Relaxed structures: In6N5P

The amount of Sn in In6N5P was varied, by putting it in place of one In atom (site 6 of 6) in cells of 36 and 12 atoms. In each cell the atoms and the lattice relaxed.

Sn substituting for In (site 6 of 6) in In6N5P (P3m1), 5.56% Sn, relaxed in r2SCAN (VASP):
{"group": "P31m", "cell": {"a": 6.31, "c": 17.894}, "sites": [["In", "1a", 0, 0, 0.0026], ["In", "1a", 0, 0, 0.6902], ["In", "2b", "1/3", "2/3", 0.0036], ["In", "2b", "1/3", "2/3", 0.3186], ["In", "2b", "1/3", "2/3", 0.6881], ["In", "3c", 0, 0.6644, 0.1607], ["In", "3c", 0, 0.6658, 0.8464], ["In", "3c", 0, 0.6703, 0.4777], ["N", "1a", 0, 0, 0.2012], ["N", "1a", 0, 0, 0.8811], ["N", "2b", "1/3", "2/3", 0.1978], ["N", "2b", "1/3", "2/3", 0.8821], ["N", "3c", 0, 0.6656, 0.7244], ["N", "3c", 0, 0.6677, 0.0399], ["N", "3c", 0, 0.6784, 0.3547], ["P", "1a", 0, 0, 0.5471], ["P", "2b", "1/3", "2/3", 0.5437], ["Sn", "1a", 0, 0, 0.3185]]}

Sn substituting for In (site 6 of 6) in In6N5P (P3m1), 5.56% Sn, relaxed in PBEsol (VASP):
{"group": "P31m", "cell": {"a": 6.276, "c": 17.892}, "sites": [["In", "1a", 0, 0, 0.0026], ["In", "1a", 0, 0, 0.6907], ["In", "2b", "1/3", "2/3", 0.0035], ["In", "2b", "1/3", "2/3", 0.3181], ["In", "2b", "1/3", "2/3", 0.6888], ["In", "3c", 0, 0.6645, 0.1603], ["In", "3c", 0, 0.6659, 0.8466], ["In", "3c", 0, 0.67, 0.4767], ["N", "1a", 0, 0, 0.2008], ["N", "1a", 0, 0, 0.8813], ["N", "2b", "1/3", "2/3", 0.1976], ["N", "2b", "1/3", "2/3", 0.8823], ["N", "3c", 0, 0.6657, 0.7248], ["N", "3c", 0, 0.6677, 0.0398], ["N", "3c", 0, 0.6771, 0.3547], ["P", "1a", 0, 0, 0.5477], ["P", "2b", "1/3", "2/3", 0.5447], ["Sn", "1a", 0, 0, 0.3182]]}

Sn substituting for In (site 6 of 6) in In6N5P (P3m1), 16.7% Sn, relaxed in r2SCAN (VASP):
12
Lattice="3.6705 0 0 -1.8353 3.1788 0 0 0 17.7899" pbc="T T T"
N 0 2.119 2.105
In 1.835 1.06 2.733
N 1.835 1.06 4.91
In 0 2.119 5.542
P 0 2.119 8.113
In 1.835 1.06 9.283
N 1.835 1.06 11.531
Sn 0 2.119 12.097
N 0 2.119 14.225
In 1.835 1.06 14.921
N 1.835 1.06 17.072
In 0 2.119 17.728

Sn substituting for In (site 6 of 6) in In6N5P (P3m1), 16.7% Sn, relaxed in PBEsol (VASP):
12
Lattice="3.648 0 0 -1.824 3.1592 0 0 0 17.8124" pbc="T T T"
N 0 2.106 2.105
In 1.824 1.053 2.731
N 1.824 1.053 4.906
In 0 2.106 5.533
P 0 2.106 8.102
In 1.824 1.053 9.314
N 1.824 1.053 11.54
Sn 0 2.106 12.125
N 0 2.106 14.254
In 1.824 1.053 14.951
N 1.824 1.053 17.098
In 0 2.106 17.753
